Computed properties of Cs6H4IBr (C2/m)

Cs6H4IBr was built from Cs3H2Br (P-3m1) by replacing 50% of the Br by I in an ordered pattern.

Method
We optimised the atoms and lattice with plane-wave r2SCAN in our DFT code, keeping the symmetry. We then ran the hybrid HSE06 (VASP) on the result. For comparison we relaxed it with PBEsol (our DFT code).

Computing times, on virtual CPUs of a shared AMD EPYC server
Method | k-points | One run
r2SCAN (our DFT code) | 5×5×5 | 2.6 min on 1 CPU
PBEsol (our DFT code) | 5×5×5 | 70 s on 1 CPU
MS-B86bl (VASP) | 5×5×5 | not given
r2SCAN+rVV10 (our DFT code) | 5×5×5 | 63 s on 1 CPU
HSE06 (VASP) | 3×3×3 | not given
DD-RSH-CAM (our DFT code) | 3×3×3 | 1.7 min on 2 CPUs
One run is the wall time to compute the 12-atom cell from scratch, at fixed geometry with those k-points, plus any analysis of its bands, orbitals and charges, which differs between methods. One run of DD-RSH-CAM (our DFT code) leaves out the run for its permittivity.

Spin-orbit coupling is left out of the properties listed below, though the crystal holds I. The formation energy's elemental references include the Br2 molecule and the I2 molecule.

Structure
data_Cs6H4IBr
_symmetry_space_group_name_H-M 'C2/m'
_symmetry_Int_Tables_number 12
_cell_length_a 25.045
_cell_length_b 4.802
_cell_length_c 8.313
_cell_angle_alpha 90
_cell_angle_beta 109.3
_cell_angle_gamma 90
loop_
_atom_site_label
_atom_site_fract_x
_atom_site_fract_y
_atom_site_fract_z
H1 0.825 0 0.1556
H2 0.3221 0 0.6573
I1 0 0.5 0.5
Br1 0 0 0
Cs1 0.252 0 0.2475
Cs2 0.1051 0 0.4269
Cs3 0.3996 0 0.0542

Stability
At 0 K, r2SCAN finds no imaginary vibration at the zone centre.

Properties
Band gap (eV): r2SCAN gives 3.10, HSE06 gives 3.71, PBEsol gives 2.55
Formation energy (eV/atom): r2SCAN gives −0.819, PBEsol gives −0.711
Volume per atom (Å³): r2SCAN gives 39.32, PBEsol gives 37.15
Mean static permittivity: r2SCAN gives 7.6, PBEsol gives 8.4
Bulk modulus (GPa): PBEsol gives 9

In r2SCAN the gap is nearly direct in this ordered cell; the conduction edge is mainly Cs s and Cs d. The hybrid DD-RSH-CAM in our DFT code disagrees on the band gap, giving 5.29 eV.